NbRh2Cu (Fm-3m)

The starting structure is a calculated one from the Alexandria database (agm002668671).

How was it computed?
r2SCAN: meta-GGA DFT (our DFT code), gave the structure
HSE06: hybrid DFT (our DFT code), relaxed for itself

Computing times, on virtual CPUs of a shared AMD EPYC server
Method | k-points | One run
r2SCAN (our DFT code) | 11×11×11 | 29 s on 1 CPU
r2SCAN (VASP) | 11×11×11 | not given
r2SCAN-L (VASP) | 11×11×11 | not given
r2SCAN+D3(BJ) (our DFT code) | 11×11×11 | 32 s on 1 CPU
HSE06 (our DFT code) | 9×9×9 | 48 s on 4 CPUs
HISS+SOC (our DFT code) | 9×9×9 | 50 s on 16 CPUs
PBEsol+DMFT (w2dynamics) | 18×18×18 | not given
One run is the wall time to compute the 4-atom cell from scratch, at fixed geometry with those k-points, plus any analysis of its bands, orbitals and charges, which differs between methods. DMFT's k-points and times are for primitive cells, which can have fewer atoms, and one run covers its bands and all the iterations of its loop.

The plasma energy is the unscreened one, from the bands' slopes on the Fermi surface, which was sampled on a fine grid of its own, and not on the k-mesh. It is not the plasmon's energy, which is shifted by transitions between bands. Among metals that have been measured, Drude fits to optical data mostly come within 10% of such values for simple and noble metals. They are up to about 40% lower for transition metals and their compounds, and lower still for strongly correlated ones. The product ρλ of resistivity and mean free path follows from the Fermi surface alone, which was sampled on a fine grid of its own, and not on the k-mesh. It assumes one mean free path λ for all electrons, and gives neither ρ nor λ by itself. The smaller it is, the less resistivity a thin film's or wire's surfaces add. As a guide to real films it is rough: among metals that have been measured, fits to resistivity against thickness match it for some, and are larger for most, at times tenfold. HSE06 tends to make a metal's bands too wide and its moments too large, so a GGA is often nearer to measurement.

What does the calculation predict?
Property | Method and value
Formation energy (eV/atom) | r2SCAN gives −0.414, HSE06 gives −0.537
Volume per atom (Å³) | r2SCAN gives 14.20, HSE06 gives 14.08
Drude plasma energy (mean over directions), in eV | r2SCAN gives 3.59
Resistivity times mean free path, ρλ (mean over directions), in 10⁻¹⁶ Ω m² | r2SCAN gives 20.8

It has no band gap in r2SCAN, and the states at the Fermi level are mainly Rh d and Nb d. It has none in HSE06 or HISS+SOC either. Dynamical mean-field theory (PBEsol+DMFT in w2dynamics; U = 3 eV and J = 0.48 eV on Nb d; U = 4.5 eV and J = 0.67 eV on Rh d) describes the paramagnet at 600 K. Such results depend on U and J. The paramagnet is a Fermi liquid. It has a mass enhancement of 1.1 and no large unscreened d moment.

What is known of its stability?
At 0 K, PBEsol in our DFT code finds an imaginary vibration in a supercell of 256 atoms, which may only come from too few k-points, though HSE06 finds no imaginary vibration at the zone centre.

Where are the atoms?
data_NbRh2Cu
_symmetry_space_group_name_H-M 'Fm-3m'
_symmetry_Int_Tables_number 225
_cell_length_a 6.102
_cell_length_b 6.102
_cell_length_c 6.102
_cell_angle_alpha 90
_cell_angle_beta 90
_cell_angle_gamma 90
loop_
_atom_site_label
_atom_site_fract_x
_atom_site_fract_y
_atom_site_fract_z
Cu1 0 0 0.5
Nb1 0 0 0
Rh1 0.25 0.25 0.25